Crystal record: La2RhPdB2N2 (C2)

This crystal was built from La2RhNiB2N2 (P-4m2) by replacing Ni by Pd, then rearranging the Pd and Rh atoms into a pattern of space group C2.

We optimised the atoms and lattice with plane-wave r2SCAN in our DFT code, keeping the symmetry. We then ran the hybrid HSE06 (our DFT code) on the result. For comparison we relaxed it with PBEsol (our DFT code).

Computing times, on virtual CPUs of a shared AMD EPYC server
Method | k-points | One run
r2SCAN (our DFT code) | 6×4×6 | 3.2 min on 2 CPUs
r2SCAN (VASP) | 6×4×6 | not given
PBEsol (our DFT code) | 6×4×6 | 4 min on 1 CPU
r2SCAN+D3(BJ)-ATM (our DFT code) | 6×4×6 | 2.2 min on 2 CPUs
HSE06 (our DFT code) | 6×4×6 | 2.4 min on 12 CPUs
One run is the wall time to compute the 24-atom cell from scratch, at fixed geometry with those k-points, plus any analysis of its bands, orbitals and charges, which differs between methods.

HSE06 tends to make a metal's bands too wide and its moments too large, so a GGA is often nearer to measurement. The density of states is a broadened average over interpolated bands, and can be 20% or more from the value at the Fermi level itself. The k-mesh alone can make changes of about 3% in the density of states, so its trend here is hardly resolved.

data_La2RhPdB2N2
_symmetry_space_group_name_H-M 'C2'
_symmetry_Int_Tables_number 5
_cell_length_a 5.481
_cell_length_b 16.43
_cell_length_c 7.593
_cell_angle_alpha 90
_cell_angle_beta 90.02
_cell_angle_gamma 90
loop_
_atom_site_label
_atom_site_fract_x
_atom_site_fract_y
_atom_site_fract_z
B1 0.2394 0.913 0.1545
B2 0.2582 0.2465 0.1491
B3 0.2502 0.5905 0.152
N1 0.2511 0.4164 0.6577
N2 0.2503 0.2497 0.3398
N3 0.2498 0.0838 0.659
Pd1 0 0.0004 0
Pd2 0 0.3335 0
Rh1 0 0.6661 0
Pd3 0 0.4993 0
Rh2 0 0.8337 0
Rh3 0 0.1671 0
La1 0.2494 0.4163 0.3284
La2 0.2498 0.2498 0.669
La3 0.2499 0.0839 0.3291

Property | Method and value
Formation energy (eV/atom) | r2SCAN gives −1.196, PBEsol gives −1.144
Volume per atom (Å³) | r2SCAN gives 14.24, PBEsol gives 13.87
Density of states within 0.4 eV of E_F (states/eV per atom) | r2SCAN gives 0.29, HSE06 gives 0.23, PBEsol gives 0.30

It has no band gap in r2SCAN. It has none in HSE06 either.

At 0 K, the machine-learned potential PET-OMat-S finds no imaginary vibration in a supercell of 48 atoms.